Computed properties of NaLaZrTiO6 (P2/m)

This crystal was modelled from NaLaHf2O6 (Cmmm; itself made from SrHfO3 by substitution) by replacing Hf by Ti, then replacing 50% of the Ti by Zr in an ordered pattern.

Structure relaxed by PBE in our DFT code. Also run on that structure: the hybrid HSEsol (our DFT code) and AM05+U (VASP; U = 4.2 eV on Ti d). Relaxed separately: the machine-learned potential MACE-MPA-0.

Computing times, on virtual CPUs of a shared Intel Xeon (Granite Rapids) server
Method | k-points | One run
PBE (our DFT code) | 4×4×6 | 56 s on 1 CPU
AM05+U (VASP) | 4×4×6 | not given
r2SCAN (our DFT code) | 4×4×6 | 52 s on 1 CPU
HSEsol (our DFT code) | 3×3×4 | 5.1 min on 1 CPU
One run is the wall time to compute the 10-atom cell from scratch, at fixed geometry with those k-points, plus any analysis of its bands, orbitals and charges, which differs between methods.

A machine-learned potential finds that this structure, once disturbed, distorts and gains at least 37 meV per atom.

Property | Method and value
Band gap (eV) | PBE gives 2.01, HSEsol gives 3.38, AM05+U gives 2.32
Formation energy (eV/atom) | PBE gives −3.059, MACE-MPA-0 gives −3.194
Volume per atom (Å³) | PBE gives 12.86, MACE-MPA-0 gives 12.88
Bulk modulus (GPa) | PBE gives 156, MACE-MPA-0 gives 160
Shear modulus (GPa) | PBE gives 94, MACE-MPA-0 gives 91

In PBE the gap is indirect; the valence edge is mainly O p; the conduction edge is mainly Ti d.

At 0 K, PBE finds it unstable, with imaginary vibration at the zone centre (down to 251i cm⁻¹).

data_NaLaZrTiO6
_symmetry_space_group_name_H-M 'P2/m'
_symmetry_Int_Tables_number 10
_cell_length_a 5.508
_cell_length_b 4.081
_cell_length_c 5.723
_cell_angle_alpha 90
_cell_angle_beta 90.34
_cell_angle_gamma 90
loop_
_atom_site_label
_atom_site_fract_x
_atom_site_fract_y
_atom_site_fract_z
O1 0.8053 0.5 0.1819
O2 0.2982 0.5 0.2773
O3 0 0 0.5
O4 0.5 0 0
Na1 0.5 0 0.5
La1 0 0 0
Zr1 0 0.5 0.5
Ti1 0.5 0.5 0